Relaxed structures: Ta2O5

In Ta2O5, one O atom in 20 (site 1 of 3) was replaced by C, Si or Ge. All runs used one cell of 28 atoms, in which the atoms and the lattice relaxed.

C substituting for O (site 1 of 3) in Ta2O5 (Cmmm), 1 in 20, spin-polarized, relaxed in r2SCAN:
28
Lattice="0 -7.7361 0 2.1557 -3.8681 6.5509 -7.6825 3.8681 -0.1574" pbc="T T T"
O -4.814 -3.865 0.815
O -0.985 -3.89 0.766
O -4.814 -0.003 0.815
O -0.985 0.022 0.766
O -6.756 -1.934 1.224
O -6.77 1.934 1.155
O -2.881 -5.802 1.283
Ta -6.766 -3.87 1.252
Ta -2.915 -3.867 1.33
O -2.861 -1.934 1.274
Ta -6.766 0.002 1.252
Ta -2.915 -0.001 1.33
O -2.837 -3.866 3.226
O -2.837 -0.002 3.226
O 0.766 -7.775 3.284
O 0.766 -3.829 3.284
O 1.592 -9.67 4.946
C 1.609 -5.802 4.897
Ta -2.673 -7.733 5.117
Ta -2.673 -3.871 5.117
Ta 1.165 -7.825 5.181
O -2.503 -5.802 5.152
Ta 1.165 -3.779 5.181
O -2.549 -1.934 5.159
O -4.523 -7.704 5.63
O -4.523 -3.9 5.63
O -0.706 -7.754 5.688
O -0.706 -3.85 5.688

C substituting for O (site 1 of 3) in Ta2O5 (Cmmm), 1 in 20, spin-polarized, relaxed in PBEsol:
28
Lattice="0 -7.7383 0 2.1443 -3.8691 6.5358 -7.6851 3.8691 -0.1428" pbc="T T T"
O -4.817 -3.868 0.816
O -0.987 -3.891 0.771
O -4.817 -0.001 0.816
O -0.987 0.022 0.771
O -6.758 -1.935 1.214
O -6.776 1.935 1.178
O -2.884 -5.804 1.283
Ta -6.766 -3.87 1.256
Ta -2.915 -3.869 1.329
O -2.866 -1.935 1.275
Ta -6.766 0.001 1.256
Ta -2.915 0 1.329
O -2.839 -3.868 3.225
O -2.839 -0.001 3.225
O 0.784 -7.755 3.276
O 0.784 -3.853 3.276
O 1.577 -9.673 4.93
C 1.579 -5.804 4.914
Ta -2.685 -7.736 5.119
Ta -2.685 -3.871 5.119
Ta 1.156 -7.826 5.178
O -2.527 -5.804 5.153
Ta 1.156 -3.782 5.178
O -2.564 -1.935 5.155
O -4.543 -7.716 5.624
O -4.543 -3.891 5.624
O -0.722 -7.756 5.677
O -0.722 -3.852 5.677

C substituting for O (site 1 of 3) in Ta2O5 (Cmmm), 1 in 20, spin-polarized, relaxed in r2SCAN+D3(BJ):
28
Lattice="0 -7.7219 0 2.1676 -3.8609 6.5439 -7.6648 3.8609 -0.177" pbc="T T T"
O -4.805 -3.857 0.806
O -0.984 -3.883 0.758
O -4.805 -0.004 0.806
O -0.984 0.022 0.758
O -6.758 1.93 1.134
Ta -6.755 -3.863 1.236
O -6.745 -1.93 1.206
Ta -6.755 0.002 1.236
O -2.877 -5.791 1.277
Ta -2.91 -3.86 1.321
O -2.855 -1.93 1.267
Ta -2.91 -0.001 1.321
O -2.823 -3.858 3.215
O -2.823 -0.003 3.215
O 0.749 -7.763 3.283
O 0.749 -3.82 3.283
C -6.03 -1.93 4.69
O 1.618 -9.652 4.919
Ta -2.645 -7.719 5.101
O -2.469 -5.791 5.136
Ta -2.645 -3.864 5.101
O -2.515 -1.93 5.144
Ta 1.186 -7.811 5.172
Ta 1.186 -3.772 5.172
O -4.494 -7.69 5.609
O -4.494 -3.893 5.609
O -0.684 -7.74 5.68
O -0.684 -3.843 5.68

Si substituting for O (site 1 of 3) in Ta2O5 (Cmmm), 1 in 20, relaxed in r2SCAN:
28
Lattice="0 -7.9443 0 1.9733 -3.9722 6.4771 -7.6935 3.9722 0.0608" pbc="T T T"
Si -0.96 -1.986 0.075
O -4.794 -3.958 0.837
O -4.794 -0.014 0.837
O -0.957 -7.658 0.953
O -0.957 -4.258 0.953
O -2.349 -1.986 1.06
O -7.255 1.986 1.131
Ta -2.882 -4.078 1.34
Ta -6.715 -3.853 1.342
O -6.583 -1.986 1.325
Ta -6.715 -0.119 1.342
Ta -2.882 0.106 1.34
O -3.009 -5.958 1.386
O -6.634 -3.915 3.243
O -2.956 -3.879 3.198
O -6.634 -0.057 3.243
O -2.956 -0.093 3.198
Ta 1 -8.08 5.066
Ta -2.848 -7.953 5.111
O -2.816 -5.958 5.082
Ta -2.848 -3.963 5.111
Ta 1 -3.837 5.066
O -2.871 -1.986 5.182
O 1.024 -9.93 5.282
O -0.905 -7.981 5.559
O -4.774 -7.915 5.647
O -4.774 -4.001 5.647
O -0.905 -3.936 5.559

Si substituting for O (site 1 of 3) in Ta2O5 (Cmmm), 1 in 20, relaxed in PBEsol:
28
Lattice="0 -7.9328 0 1.9721 -3.9664 6.4665 -7.6921 3.9664 0.0617" pbc="T T T"
Si -0.959 -1.983 0.105
O -4.796 -3.955 0.844
O -4.796 -0.012 0.844
O -0.956 -7.663 0.922
O -0.956 -4.236 0.922
O -2.358 -1.983 1.091
O -7.243 1.983 1.164
Ta -2.883 -4.068 1.33
Ta -6.712 -3.854 1.339
O -6.599 -1.983 1.318
Ta -6.712 -0.113 1.339
Ta -2.883 0.101 1.33
O -2.992 -5.95 1.37
O -6.64 -3.901 3.239
O -2.946 -3.887 3.193
O -6.64 -0.065 3.239
O -2.946 -0.079 3.193
Ta 1 -8.059 5.062
Ta -2.848 -7.94 5.106
O -2.827 -5.95 5.088
Ta -2.848 -3.959 5.106
Ta 1 -3.84 5.062
O 1.018 -9.916 5.22
O -2.861 -1.983 5.171
O -0.906 -7.956 5.56
O -4.776 -7.919 5.636
O -4.776 -3.981 5.636
O -0.906 -3.943 5.56

Si substituting for O (site 1 of 3) in Ta2O5 (Cmmm), 1 in 20, relaxed in r2SCAN+D3(BJ):
28
Lattice="0 -7.93 0 1.9702 -3.965 6.4685 -7.6797 3.965 0.0602" pbc="T T T"
Si -0.958 -1.982 0.073
O -4.785 -3.949 0.834
O -4.785 -0.016 0.834
O -0.956 -7.64 0.951
O -0.956 -4.255 0.951
O -2.345 -1.982 1.059
O -7.242 1.982 1.131
Ta -2.878 -4.069 1.338
Ta -6.703 -3.847 1.339
O -6.568 -1.982 1.321
Ta -6.703 -0.118 1.339
Ta -2.878 0.104 1.338
O -3.009 -5.947 1.392
O -6.619 -3.907 3.237
O -2.954 -3.864 3.193
O -6.619 -0.058 3.237
O -2.954 -0.101 3.193
Ta 1 -8.064 5.059
Ta -2.842 -7.939 5.103
O -2.809 -5.947 5.07
Ta -2.842 -3.956 5.103
Ta 1 -3.831 5.059
O -2.865 -1.982 5.18
O 1.022 -9.912 5.276
O -0.903 -7.966 5.553
O -4.765 -7.901 5.639
O -4.765 -3.994 5.639
O -0.903 -3.929 5.553

Ge substituting for O (site 1 of 3) in Ta2O5 (Cmmm), 1 in 20, relaxed in r2SCAN:
28
Lattice="0 -7.9596 0 1.9716 -3.9798 6.5149 -7.6688 3.9798 0.0556" pbc="T T T"
O -4.783 -3.972 0.834
O -4.783 -0.01 0.834
O -0.961 -7.648 1.021
O -0.961 -4.294 1.021
O -2.433 -1.991 1.094
O -7.141 1.989 1.142
Ta -6.704 -3.872 1.326
Ta -6.704 -0.11 1.326
O -3.031 -5.971 1.412
Ta -2.878 -4.08 1.365
O -6.546 -1.991 1.351
Ta -2.878 0.098 1.365
O -6.598 -3.949 3.245
O -2.964 -3.897 3.227
O -2.964 -0.085 3.227
O -6.598 -0.033 3.245
Ta 0.991 -8.135 5.05
Ta 0.991 -3.807 5.05
Ta -2.839 -7.97 5.14
O -2.786 -5.971 5.114
Ta -2.839 -3.972 5.14
O -2.891 -1.991 5.205
O 1.038 -9.951 5.373
O -0.902 -8.029 5.6
O -0.902 -3.913 5.6
O -4.766 -7.905 5.695
O -4.766 -4.037 5.695
Ge 0.999 -5.971 6.416

Ge substituting for O (site 1 of 3) in Ta2O5 (Cmmm), 1 in 20, relaxed in PBEsol:
28
Lattice="0 -7.9552 -0.0001 1.9705 -3.9775 6.4943 -7.6712 3.9776 0.0575" pbc="T T T"
O -4.787 -3.973 0.838
O -4.787 -0.007 0.838
O -0.962 -7.64 0.989
O -0.962 -4.295 0.989
O -2.442 -1.99 1.125
O -7.132 1.988 1.181
Ta -6.707 -3.872 1.324
O -6.555 -1.99 1.332
Ta -6.706 -0.108 1.324
O -3.023 -5.967 1.392
Ta -2.879 -4.075 1.351
Ta -2.879 0.096 1.352
O -6.614 -3.92 3.241
O -2.957 -3.909 3.218
O -6.614 -0.059 3.241
O -2.957 -0.071 3.218
Ta 0.99 -8.119 5.045
Ta 0.99 -3.816 5.044
Ta -2.842 -7.964 5.13
O -2.801 -5.967 5.114
Ta -2.842 -3.972 5.13
O -2.878 -1.99 5.186
O 1.035 -9.945 5.297
O -0.902 -8.008 5.588
O -0.902 -3.927 5.588
O -4.77 -7.919 5.672
O -4.77 -4.016 5.672
Ge 1.001 -5.967 6.43

Ge substituting for O (site 1 of 3) in Ta2O5 (Cmmm), 1 in 20, relaxed in r2SCAN+D3(BJ):
28
Lattice="0 -7.9448 0 1.9687 -3.9724 6.5043 -7.6566 3.9724 0.0552" pbc="T T T"
O -4.776 -3.964 0.831
O -4.776 -0.011 0.831
O -0.96 -7.63 1.019
O -0.96 -4.289 1.019
O -2.429 -1.987 1.093
O -7.13 1.985 1.144
Ta -6.693 -3.866 1.324
O -6.532 -1.987 1.349
Ta -6.693 -0.109 1.324
O -3.03 -5.96 1.414
Ta -2.874 -4.071 1.362
Ta -2.874 0.096 1.362
O -6.583 -3.941 3.239
O -2.963 -3.884 3.221
O -2.963 -0.091 3.221
O -6.583 -0.034 3.239
Ta 0.99 -8.119 5.041
Ta 0.99 -3.801 5.041
Ta -2.834 -7.955 5.131
O -2.781 -5.96 5.102
Ta -2.834 -3.964 5.131
O -2.887 -1.987 5.199
O 1.035 -9.932 5.367
O -0.901 -8.014 5.59
O -0.901 -3.906 5.59
O -4.757 -7.89 5.686
O -4.757 -4.029 5.686
Ge 0.999 -5.96 6.404
